Computed properties of LiBa2Sr2B3N6 (Fmmm)

This crystal was modelled from LiSr4B3N6 (Im-3m) by replacing 50% of the Sr by Ba in an ordered pattern.

Method
VASP relaxed the cell in HSE06, with PBE PAW potentials (Li_sv, B, N, Sr_sv, Ba_sv_GW), a 520 eV cutoff, Gaussian smearing of 0.02 eV, 25% exact exchange screened at 0.2 1/Å, and energies, forces and stresses corrected to twice the k-points along each axis by r2SCAN's change. A copy was also relaxed with r2SCAN (VASP) and the machine-learned potential PET-OMAD-S.

Computing times, on virtual CPUs of a shared Intel Xeon server
Method | k-points | One run
HSE06 (VASP) | 3×3×3 | not given
r2SCAN (VASP) | 5×5×5 | not given
TPSS (Quantum ESPRESSO) | 5×5×5 | 6 min on 8 CPUs
HSE12s (VASP) | 3×3×3 | not given
PET-OMAD-S | n/a | under 1 s on 1 CPU
One run is the wall time to compute the 14-atom cell from scratch, at fixed geometry with those k-points, plus any analysis of its bands, orbitals and charges, which differs between methods. Semilocal runs correct the energies, forces and stresses of HSE06 (VASP) for a coarse k-mesh, and a single run's time leaves them out.

A machine-learned potential finds that this structure, once disturbed, distorts and gains at least 7 meV per atom. The HSE06 k-mesh is coarse, which can put its gap about 0.05 eV off.

Structure
data_LiBa2Sr2B3N6
_symmetry_space_group_name_H-M 'Fmmm'
_symmetry_Int_Tables_number 69
_cell_length_a 7.618
_cell_length_b 10.492
_cell_length_c 11.13
_cell_angle_alpha 90
_cell_angle_beta 90
_cell_angle_gamma 90
loop_
_atom_site_label
_atom_site_fract_x
_atom_site_fract_y
_atom_site_fract_z
Li1 0 0 0
B1 0 0.25 0.25
B2 0 0 0.5
N1 0 0.1729 0.1538
N2 0.3237 0 0
Sr1 0.25 0.25 0
Ba1 0.25 0 0.25

Properties
Property | HSE06 | r2SCAN | PET-OMAD-S
Band gap (eV) | 3.31 | 2.66 | n/a
Formation energy (eV/atom) | −1.112 | −1.270 | −1.110
Volume per atom (Å³) | 15.89 | 15.93 | 15.52
Bulk modulus (GPa) | n/a | n/a | 70

In HSE06 the gap is indirect.

Stability
At 0 K, PET-OMAD-S finds it unstable, with imaginary vibration at the zone centre (down to 106i cm⁻¹).